Relaxed structures: BaSrCuO3

The Sr and Ba atoms of BaSrCuO3 were arranged in different patterns on the sites that they share. All patterns used one cell of 12 atoms with 4 of these sites, and the atoms and the lattice relaxed.

BaSrCuO3 (C2/m), C2/m order with 56% unlike pairs, relaxed in PBE (VASP):
{"group": "C2/m", "cell": {"a": 13.63, "b": 3.697, "c": 8.156, "beta": 107.51}, "sites": [["Ba", "4i", 0.1474, 0.5, 0.8205], ["Cu", "2a", 0, 0, 0], ["Cu", "2c", 0, 0, 0.5], ["O", "4i", 0.001, 0, 0.2509], ["O", "4i", 0.1486, 0, 0.086], ["O", "4i", 0.1527, 0, 0.565], ["Sr", "4i", 0.1444, 0.5, 0.3259]]}

BaSrCuO3 (C2/m), C2/m order with 44% unlike pairs, relaxed in PBE (VASP):
{"group": "C2/m", "cell": {"a": 13.6, "b": 3.696, "c": 8.17, "beta": 107.3}, "sites": [["Ba", "4i", 0.1473, 0.5, 0.0767], ["Cu", "4i", 0.0014, 0, 0.2573], ["O", "2a", 0, 0, 0], ["O", "2c", 0, 0, 0.5], ["O", "4i", 0.1479, 0, 0.8108], ["O", "4i", 0.1534, 0, 0.339], ["Sr", "4i", 0.1448, 0.5, 0.5687]]}
